Relaxed structures: AuCu5

In AuCu5, every Au atom was replaced by Zn, Rh or Pt. Each began in the structure of AuCu5, and the atoms and the lattice relaxed within its symmetry.

AuCu5 (P4/mmm), relaxed in PBEsol (our DFT code):
{"group": "P4/mmm", "cell": {"a": 2.678, "c": 10.344}, "sites": [["Au", "1d", 0.5, 0.5, 0.5], ["Cu", "1a", 0, 0, 0], ["Cu", "2g", 0, 0, 0.3123], ["Cu", "2h", 0.5, 0.5, 0.1556]]}

AuCu5 (P4/mmm), relaxed in SG4 (VASP):
{"group": "P4/mmm", "cell": {"a": 2.677, "c": 10.382}, "sites": [["Au", "1d", 0.5, 0.5, 0.5], ["Cu", "1a", 0, 0, 0], ["Cu", "2g", 0, 0, 0.3132], ["Cu", "2h", 0.5, 0.5, 0.156]]}

AuCu5 (P4/mmm), relaxed in r2SCAN (our DFT code):
{"group": "P4/mmm", "cell": {"a": 2.734, "c": 10.066}, "sites": [["Au", "1d", 0.5, 0.5, 0.5], ["Cu", "1a", 0, 0, 0], ["Cu", "2g", 0, 0, 0.3103], ["Cu", "2h", 0.5, 0.5, 0.1545]]}

AuCu5 (P4/mmm), relaxed in HSE06 (our DFT code):
{"group": "P4/mmm", "cell": {"a": 2.707, "c": 10.667}, "sites": [["Au", "1d", 0.5, 0.5, 0.5], ["Cu", "1a", 0, 0, 0], ["Cu", "2g", 0, 0, 0.3149], ["Cu", "2h", 0.5, 0.5, 0.1568]]}

ZnCu5 (P4/mmm), relaxed in PBEsol (our DFT code):
{"group": "P4/mmm", "cell": {"a": 2.567, "c": 10.607}, "sites": [["Cu", "1a", 0, 0, 0], ["Cu", "2g", 0, 0, 0.3279], ["Cu", "2h", 0.5, 0.5, 0.1632], ["Zn", "1d", 0.5, 0.5, 0.5]]}

ZnCu5 (P4/mmm), relaxed in SG4 (VASP):
{"group": "P4/mmm", "cell": {"a": 2.572, "c": 10.631}, "sites": [["Cu", "1a", 0, 0, 0], ["Cu", "2g", 0, 0, 0.3279], ["Cu", "2h", 0.5, 0.5, 0.1631], ["Zn", "1d", 0.5, 0.5, 0.5]]}

ZnCu5 (P4/mmm), relaxed in r2SCAN (our DFT code):
{"group": "P4/mmm", "cell": {"a": 2.578, "c": 10.634}, "sites": [["Cu", "1a", 0, 0, 0], ["Cu", "2g", 0, 0, 0.3278], ["Cu", "2h", 0.5, 0.5, 0.1631], ["Zn", "1d", 0.5, 0.5, 0.5]]}

ZnCu5 (P4/mmm), relaxed in HSE06 (our DFT code):
{"group": "P4/mmm", "cell": {"a": 2.606, "c": 10.903}, "sites": [["Cu", "1a", 0, 0, 0], ["Cu", "2g", 0, 0, 0.3284], ["Cu", "2h", 0.5, 0.5, 0.1638], ["Zn", "1d", 0.5, 0.5, 0.5]]}

RhCu5 (P4/mmm), relaxed in PBEsol (our DFT code):
{"group": "P4/mmm", "cell": {"a": 2.584, "c": 10.58}, "sites": [["Cu", "1a", 0, 0, 0], ["Cu", "2g", 0, 0, 0.3239], ["Cu", "2h", 0.5, 0.5, 0.1616], ["Rh", "1d", 0.5, 0.5, 0.5]]}

RhCu5 (P4/mmm), relaxed in SG4 (VASP):
{"group": "P4/mmm", "cell": {"a": 2.586, "c": 10.614}, "sites": [["Cu", "1a", 0, 0, 0], ["Cu", "2g", 0, 0, 0.3243], ["Cu", "2h", 0.5, 0.5, 0.1618], ["Rh", "1d", 0.5, 0.5, 0.5]]}

RhCu5 (P4/mmm), relaxed in HSE06 (our DFT code):
{"group": "P4/mmm", "cell": {"a": 2.586, "c": 11.038}, "sites": [["Cu", "1a", 0, 0, 0], ["Cu", "2g", 0, 0, 0.3269], ["Cu", "2h", 0.5, 0.5, 0.1638], ["Rh", "1d", 0.5, 0.5, 0.5]]}

PtCu5 (P4/mmm), relaxed in PBEsol (our DFT code):
{"group": "P4/mmm", "cell": {"a": 2.689, "c": 9.977}, "sites": [["Cu", "1a", 0, 0, 0], ["Cu", "2g", 0, 0, 0.3197], ["Cu", "2h", 0.5, 0.5, 0.1596], ["Pt", "1d", 0.5, 0.5, 0.5]]}

PtCu5 (P4/mmm), relaxed in SG4 (VASP):
{"group": "P4/mmm", "cell": {"a": 2.687, "c": 10.026}, "sites": [["Cu", "1a", 0, 0, 0], ["Cu", "2g", 0, 0, 0.3205], ["Cu", "2h", 0.5, 0.5, 0.16], ["Pt", "1d", 0.5, 0.5, 0.5]]}

RhCu5 (P4/mmm), held on the lattice of AuCu5, relaxed in PBEsol (our DFT code):
{"group": "P4/mmm", "cell": {"a": 2.678, "c": 10.344}, "sites": [["Cu", "1a", 0, 0, 0], ["Cu", "2g", 0, 0, 0.3248], ["Cu", "2h", 0.5, 0.5, 0.1624], ["Rh", "1d", 0.5, 0.5, 0.5]]}

RhCu5 (P4/mmm), held on the lattice of AuCu5, relaxed in SG4 (VASP):
{"group": "P4/mmm", "cell": {"a": 2.677, "c": 10.383}, "sites": [["Cu", "1a", 0, 0, 0], ["Cu", "2g", 0, 0, 0.3252], ["Cu", "2h", 0.5, 0.5, 0.1626], ["Rh", "1d", 0.5, 0.5, 0.5]]}

RhCu5 (P4/mmm), held on the lattice of AuCu5, relaxed in r2SCAN (our DFT code):
{"group": "P4/mmm", "cell": {"a": 2.735, "c": 10.057}, "sites": [["Cu", "1a", 0, 0, 0], ["Cu", "2g", 0, 0, 0.3241], ["Cu", "2h", 0.5, 0.5, 0.1627], ["Rh", "1d", 0.5, 0.5, 0.5]]}

RhCu5 (P4/mmm), held on the lattice of AuCu5, relaxed in HSE06 (our DFT code):
{"group": "P4/mmm", "cell": {"a": 2.707, "c": 10.668}, "sites": [["Cu", "1a", 0, 0, 0], ["Cu", "2g", 0, 0, 0.3285], ["Cu", "2h", 0.5, 0.5, 0.1651], ["Rh", "1d", 0.5, 0.5, 0.5]]}
